Crystal record: W4GaGe (P4/mmm)

W4GaGe was derived from V4GaGe (P4/mmm) by replacing V by W.

Method
The geometry is from r2SCAN (our DFT code, 500 eV cutoff) under symmetry constraints. Values from PBEsol (our DFT code) follow a separate relaxation.

Computing times, on virtual CPUs of a shared Intel Xeon server
Method | k-points | One run
r2SCAN (our DFT code) | 12×12×5 | 72 s on 1 CPU
PBEsol (our DFT code) | 12×12×5 | 54 s on 1 CPU
SCAN+rVV10 (VASP) | 12×12×5 | not given
rSCAN (GPAW) | 12×12×5 | not given
HSE06 (our DFT code) | 10×10×4 | 79 s on 4 CPUs
HISS+SOC (our DFT code) | 10×10×4 | 2.2 min on 16 CPUs
One run is the wall time to compute the 6-atom cell from scratch, at fixed geometry with those k-points, plus any analysis of its bands, orbitals and charges, which differs between methods.

The plasma energy is the unscreened one, from the bands' slopes on the Fermi surface, which was sampled on a fine grid of its own, and not on the k-mesh. It is not the plasmon's energy, which is shifted by transitions between bands. Among metals that have been measured, Drude fits to optical data mostly come within 10% of such values for simple and noble metals. They are up to about 40% lower for transition metals and their compounds, and lower still for strongly correlated ones. The mean over directions is a root mean square. Spin-orbit coupling can matter with W: in tests on metals with 5d elements, it lowered the plasma energy by 5% typically and 17% at most. The product ρλ of resistivity and mean free path follows from the Fermi surface alone, which was sampled on a fine grid of its own, and not on the k-mesh. It assumes one mean free path λ for all electrons, and gives neither ρ nor λ by itself. The smaller it is, the less resistivity a thin film's or wire's surfaces add. As a guide to real films it is rough: among metals that have been measured, fits to resistivity against thickness match it for some, and are larger for most, at times tenfold. The mean over directions is a harmonic one. Spin-orbit coupling can matter with W: in tests on W and Pt, it raised ρλ by 10 to 25%.

Structure
{"space_group": "P4/mmm (No. 123)", "abc_angstrom": [3.264, 3.264, 8.668], "angles": [90, 90, 90], "sites": [["W", "2g", 0, 0, 0.3286], ["W", "2h", 0.5, 0.5, 0.1694], ["Ga", "1a", 0, 0, 0], ["Ge", "1d", 0.5, 0.5, 0.5]]}

Stability
At 0 K, PBEsol finds it unstable, with imaginary vibration at the zone centre (down to 44i cm⁻¹). In r2SCAN it is unstable against its elements.

Properties
Property | Method and value
Formation energy (eV/atom) | r2SCAN gives 0.244, PBEsol gives 0.177
Volume per atom (Å³) | r2SCAN gives 15.39, PBEsol gives 15.19
Drude plasma energy (mean over directions), in eV | r2SCAN gives 5.29, PBEsol gives 5.03
Resistivity times mean free path, ρλ (mean over directions), in 10⁻¹⁶ Ω m² | r2SCAN gives 9.4, PBEsol gives 9.8

It has no band gap in r2SCAN, and the states at the Fermi level are mainly W d. It has none in HSE06 or HISS+SOC either.